Relaxed structures: TaW3S8

Biaxial strain was applied to TaW3S8 in the (100) plane. Positive strain is tensile. Indices refer to the conventional cell of the ordered crystal (Cm). On the hexagonal axes of the simpler crystal in which Ta and W aren't told apart, (100) is of the type {0001}. The atoms and the rest of the lattice relaxed, so that the only stress is the imposed one.

TaW3S8 (Cm), relaxed in LDA (SIESTA):
{"group": "Cm", "cell": {"a": 11.771, "b": 3.173, "c": 11.004, "beta": 98.96}, "sites": [["S", "2a", 0.1342, 0, 0.3531], ["S", "2a", 0.1344, 0, 0.8565], ["S", "2a", 0.1345, 0.5, 0.1038], ["S", "2a", 0.1356, 0.5, 0.6096], ["S", "2a", 0.3662, 0, 0.5647], ["S", "2a", 0.3673, 0.5, 0.8123], ["S", "2a", 0.368, 0, 0.0596], ["S", "2a", 0.3684, 0.5, 0.3083], ["Ta", "2a", 0.0006, 0, 0.5021], ["W", "2a", 0.0007, 0.5, 0.7525], ["W", "2a", 0.001, 0, 0.9993], ["W", "2a", 0.0013, 0.5, 0.2471]]}

TaW3S8 (Cm), -2% biaxial strain in the (100) plane, relaxed in PBE+D3(BJ) (VASP):
{"group": "Cm", "cell": {"a": 12.104, "b": 3.135, "c": 10.872, "beta": 98.56}, "sites": [["S", "2a", 0.1331, 0, 0.3524], ["S", "2a", 0.1332, 0, 0.8564], ["S", "2a", 0.1334, 0.5, 0.1033], ["S", "2a", 0.1348, 0.5, 0.6095], ["S", "2a", 0.3668, 0, 0.5652], ["S", "2a", 0.3685, 0.5, 0.8128], ["S", "2a", 0.3691, 0, 0.0598], ["S", "2a", 0.3695, 0.5, 0.3082], ["Ta", "2a", 0.0007, 0, 0.5021], ["W", "2a", 0.0007, 0.5, 0.7527], ["W", "2a", 0.001, 0, 0.9994], ["W", "2a", 0.0014, 0.5, 0.2468]]}

TaW3S8 (Cm), -2% biaxial strain in the (100) plane, relaxed in LDA (SIESTA):
{"group": "Cm", "cell": {"a": 11.882, "b": 3.11, "c": 10.784, "beta": 98.65}, "sites": [["S", "2a", 0.135, 0, 0.3534], ["S", "2a", 0.1351, 0, 0.8565], ["S", "2a", 0.1353, 0.5, 0.104], ["S", "2a", 0.1363, 0.5, 0.6091], ["S", "2a", 0.3652, 0, 0.5644], ["S", "2a", 0.3667, 0.5, 0.8122], ["S", "2a", 0.3672, 0, 0.0597], ["S", "2a", 0.3676, 0.5, 0.3085], ["Ta", "2a", 0.0006, 0, 0.5019], ["W", "2a", 0.0007, 0.5, 0.7524], ["W", "2a", 0.0011, 0, 0.9994], ["W", "2a", 0.0013, 0.5, 0.2472]]}

TaW3S8 (Cm), -1% biaxial strain in the (100) plane, relaxed in PBE+D3(BJ) (VASP):
{"group": "Cm", "cell": {"a": 12.057, "b": 3.167, "c": 10.983, "beta": 98.72}, "sites": [["S", "2a", 0.1326, 0, 0.3523], ["S", "2a", 0.1327, 0, 0.8564], ["S", "2a", 0.1329, 0.5, 0.1032], ["S", "2a", 0.1343, 0.5, 0.6098], ["S", "2a", 0.3673, 0, 0.5654], ["S", "2a", 0.369, 0.5, 0.8128], ["S", "2a", 0.3696, 0, 0.0597], ["S", "2a", 0.37, 0.5, 0.3081], ["Ta", "2a", 0.0007, 0, 0.5022], ["W", "2a", 0.0007, 0.5, 0.7528], ["W", "2a", 0.001, 0, 0.9993], ["W", "2a", 0.0013, 0.5, 0.2467]]}

TaW3S8 (Cm), -1% biaxial strain in the (100) plane, relaxed in LDA (SIESTA):
{"group": "Cm", "cell": {"a": 11.825, "b": 3.141, "c": 10.894, "beta": 98.79}, "sites": [["S", "2a", 0.1346, 0, 0.3532], ["S", "2a", 0.1347, 0, 0.8564], ["S", "2a", 0.1349, 0.5, 0.1038], ["S", "2a", 0.136, 0.5, 0.6093], ["S", "2a", 0.3657, 0, 0.5646], ["S", "2a", 0.367, 0.5, 0.8123], ["S", "2a", 0.3676, 0, 0.0597], ["S", "2a", 0.3679, 0.5, 0.3085], ["Ta", "2a", 0.0006, 0, 0.502], ["W", "2a", 0.0007, 0.5, 0.7525], ["W", "2a", 0.0011, 0, 0.9994], ["W", "2a", 0.0013, 0.5, 0.2471]]}

TaW3S8 (Cm), +1% biaxial strain in the (100) plane, relaxed in PBE+D3(BJ) (VASP):
{"group": "Cm", "cell": {"a": 11.972, "b": 3.231, "c": 11.205, "beta": 99.05}, "sites": [["S", "2a", 0.1316, 0, 0.8565], ["S", "2a", 0.1317, 0, 0.352], ["S", "2a", 0.1318, 0.5, 0.103], ["S", "2a", 0.1333, 0.5, 0.6103], ["S", "2a", 0.3686, 0, 0.5655], ["S", "2a", 0.3699, 0.5, 0.8128], ["S", "2a", 0.3706, 0, 0.0595], ["S", "2a", 0.3711, 0.5, 0.3078], ["Ta", "2a", 0.0008, 0, 0.5024], ["W", "2a", 0.0006, 0.5, 0.7529], ["W", "2a", 0.001, 0, 0.9991], ["W", "2a", 0.0013, 0.5, 0.2466]]}

TaW3S8 (Cm), +1% biaxial strain in the (100) plane, relaxed in LDA (SIESTA):
{"group": "Cm", "cell": {"a": 11.719, "b": 3.205, "c": 11.114, "beta": 99.11}, "sites": [["S", "2a", 0.1338, 0, 0.3528], ["S", "2a", 0.1339, 0, 0.8565], ["S", "2a", 0.1341, 0.5, 0.1037], ["S", "2a", 0.1352, 0.5, 0.6098], ["S", "2a", 0.3667, 0, 0.5648], ["S", "2a", 0.3677, 0.5, 0.8123], ["S", "2a", 0.3684, 0, 0.0595], ["S", "2a", 0.3688, 0.5, 0.3082], ["Ta", "2a", 0.0007, 0, 0.5021], ["W", "2a", 0.0007, 0.5, 0.7526], ["W", "2a", 0.001, 0, 0.9992], ["W", "2a", 0.0012, 0.5, 0.247]]}

TaW3S8 (Cm), +2% biaxial strain in the (100) plane, relaxed in PBE+D3(BJ) (VASP):
{"group": "Cm", "cell": {"a": 11.934, "b": 3.263, "c": 11.316, "beta": 99.17}, "sites": [["S", "2a", 0.1311, 0, 0.8564], ["S", "2a", 0.1312, 0, 0.3518], ["S", "2a", 0.1313, 0.5, 0.1029], ["S", "2a", 0.1327, 0.5, 0.6105], ["S", "2a", 0.3691, 0, 0.5657], ["S", "2a", 0.3704, 0.5, 0.813], ["S", "2a", 0.3712, 0, 0.0595], ["S", "2a", 0.3716, 0.5, 0.3078], ["Ta", "2a", 0.0008, 0, 0.5025], ["W", "2a", 0.0005, 0.5, 0.7529], ["W", "2a", 0.001, 0, 0.9991], ["W", "2a", 0.0013, 0.5, 0.2465]]}

TaW3S8 (Cm), +2% biaxial strain in the (100) plane, relaxed in LDA (SIESTA):
{"group": "Cm", "cell": {"a": 11.666, "b": 3.237, "c": 11.224, "beta": 99.24}, "sites": [["S", "2a", 0.1335, 0, 0.8565], ["S", "2a", 0.1335, 0, 0.3526], ["S", "2a", 0.1337, 0.5, 0.1035], ["S", "2a", 0.1349, 0.5, 0.6101], ["S", "2a", 0.3672, 0, 0.565], ["S", "2a", 0.368, 0.5, 0.8124], ["S", "2a", 0.3687, 0, 0.0596], ["S", "2a", 0.3692, 0.5, 0.3082], ["Ta", "2a", 0.0007, 0, 0.5022], ["W", "2a", 0.0006, 0.5, 0.7526], ["W", "2a", 0.0009, 0, 0.9991], ["W", "2a", 0.0012, 0.5, 0.247]]}

TaW3S8 (Cm), +2% biaxial strain in the (100) plane, other dimensions held, relaxed in PBE+D3(BJ) (VASP):
{"group": "Cm", "cell": {"a": 12.019, "b": 3.263, "c": 11.316, "beta": 99.06}, "sites": [["S", "2a", 0.1303, 0, 0.3515], ["S", "2a", 0.1303, 0, 0.8562], ["S", "2a", 0.1304, 0.5, 0.1026], ["S", "2a", 0.1319, 0.5, 0.6103], ["S", "2a", 0.37, 0, 0.566], ["S", "2a", 0.3712, 0.5, 0.8132], ["S", "2a", 0.372, 0, 0.0598], ["S", "2a", 0.3725, 0.5, 0.308], ["Ta", "2a", 0.0008, 0, 0.5026], ["W", "2a", 0.0006, 0.5, 0.753], ["W", "2a", 0.001, 0, 0.9991], ["W", "2a", 0.0013, 0.5, 0.2465]]}

TaW3S8 (Cm), +2% biaxial strain in the (100) plane, other dimensions held, relaxed in LDA (SIESTA):
{"group": "Cm", "cell": {"a": 11.777, "b": 3.237, "c": 11.224, "beta": 99.13}, "sites": [["S", "2a", 0.1323, 0, 0.3523], ["S", "2a", 0.1325, 0, 0.8563], ["S", "2a", 0.1325, 0.5, 0.1033], ["S", "2a", 0.1338, 0.5, 0.6098], ["S", "2a", 0.3683, 0, 0.5653], ["S", "2a", 0.3692, 0.5, 0.8126], ["S", "2a", 0.3698, 0, 0.0597], ["S", "2a", 0.3703, 0.5, 0.3084], ["Ta", "2a", 0.0008, 0, 0.5022], ["W", "2a", 0.0007, 0.5, 0.7527], ["W", "2a", 0.001, 0, 0.9991], ["W", "2a", 0.0012, 0.5, 0.2469]]}
